RbCrTe2O8 (P321)

The starting structure is that of RbFeS2O8 (P321), with Fe replaced by Cr, and S replaced by Te.

Method
VASP relaxed the atoms and the lattice in PBE+U, with PBE PAW potentials (O, Cr_pv, Rb_sv, Te), a 520 eV cutoff, Gaussian smearing of 0.05 eV, U = 3.7 eV on Cr d and 4×3×2 k-points along the computed cell's own vectors. r2SCAN was run once at that geometry, with no U, from the same starting spins. Its potential for Cr has the 3p shell in the core. The spins are collinear and spin–orbit coupling is left out, so no moment has an orbital part. An atom's moment is the part within a sphere round it, so the atoms' moments needn't add up to the cell's. In a test, such moments on V to Ni lay typically 0.2 to 0.4 μB from measured ordered moments. In a test, a search of spin orders like the one below ended with antiparallel spins for three in four known antiferromagnets, and with parallel ones for seven in eight ferromagnets.

Computing times, on virtual CPUs of a shared Intel Xeon server
Method | k-points | Work | Runs | Total CPU time
PBE+U (VASP) | 4×3×2 | 1 cell of 24 atoms, relaxed | 9 | 4.7 h
r2SCAN (VASP) | 4×3×2 | 1 cell of 24 atoms, fixed geometry | 1 | 77 min
A total includes any relaxation, mostly from another method's geometry, and further runs for band edges, spin states, other properties or references, whose cells and meshes can differ.

A machine-learned potential finds that the relaxed structure, once disturbed, distorts and gains about 63 meV per atom or more. The atoms moved far, or the cell changed much in shape, as it relaxed. So its bonds may not be those of the starting structure. The relaxed crystal lies within 0.1 Å of the higher symmetry P-3m1. In a test of crystals so near a higher symmetry, about one in twenty had stopped over 1 meV per atom short of its minimum. The PBE+U formation energy is against the pure elements, each relaxed by the same method but with no U on Cr. It includes the fitted corrections of Wang et al. (2021) that the Materials Project uses: −0.687 eV for each O and −1.999 eV for each Cr. In a test on known compounds, such values lay typically 0.05 eV per atom from measured enthalpies, and over 0.18 in one case of ten. It doesn't show whether the crystal is stable against other compounds.

Structure
The crystal is trigonal (P321). Its 24-atom cell in fractional coordinates:
a, b, c = 5.75, 8.143, 9.959 Å; α, β, γ = 90°, 90°, 90°
O 0.0079 0.844 0.8443
O 0.7295 0.844 0.5818
O 0.7626 0.156 0.9261
O 0.2626 0.844 0.5739
O 0.5079 0.156 0.6557
O 0.2295 0.156 0.9182
O 0 0.5573 0.6667
O 0.5 0.4427 0.8333
O 0.5079 0.844 0.3443
O 0.2295 0.844 0.0818
O 0.2626 0.156 0.4261
O 0.7626 0.844 0.0739
O 0.0079 0.156 0.1557
O 0.7295 0.156 0.4182
O 0.5 0.5573 0.1667
O 0 0.4427 0.3333
Cr 0 0 0
Cr 0.5 0 0.5
Rb 0 0.5 0
Rb 0.5 0.5 0.5
Te 0 0.7798 0.6667
Te 0.5 0.2202 0.8333
Te 0.5 0.7798 0.1667
Te 0 0.2202 0.3333

Spin moments in μB, in the same order of atoms:
PBE+U: −0.01 0.01 −0.01 0.01 0.01 −0.01 0.01 −0.01 0.01 −0.01 0.01 −0.01 −0.01 0.01 −0.01 0.01 2.90 −2.90 0.00 0.00 0.00 0.00 0.00 0.00
r2SCAN: −0.01 0.00 0.00 0.00 0.01 0.00 0.01 −0.01 0.01 0.00 0.00 0.00 −0.01 0.00 −0.01 0.01 2.83 −2.83 0.00 0.00 0.00 0.00 0.00 0.00

Results
Property | Method and value
Net spin moment of the 24-atom cell | PBE+U gives 0.00 μB, r2SCAN gives 0.00 μB
Formation energy | PBE+U gives −1.593 eV/atom
Volume | PBE+U gives 19.43 Å³ per atom

In PBE+U the state given has antiparallel spins that cancel, and a gap at the computed k-points. Its spins started with sizes of 4 μB on Cr. The cell was doubled to hold this order. The crystal was first relaxed from a start with parallel spins, and two other patterns of signs were then tried at that geometry. The lower lay 6 meV per atom of Cr below the first state, so it was relaxed in its turn and is the one given. The first had parallel spins, with a net moment of 6.00 μB for this cell. So small a difference leaves the true order open. The relaxation kept the symmetry of the atoms and their starting spins. Any distortions of under 0.02 Å were then averaged out.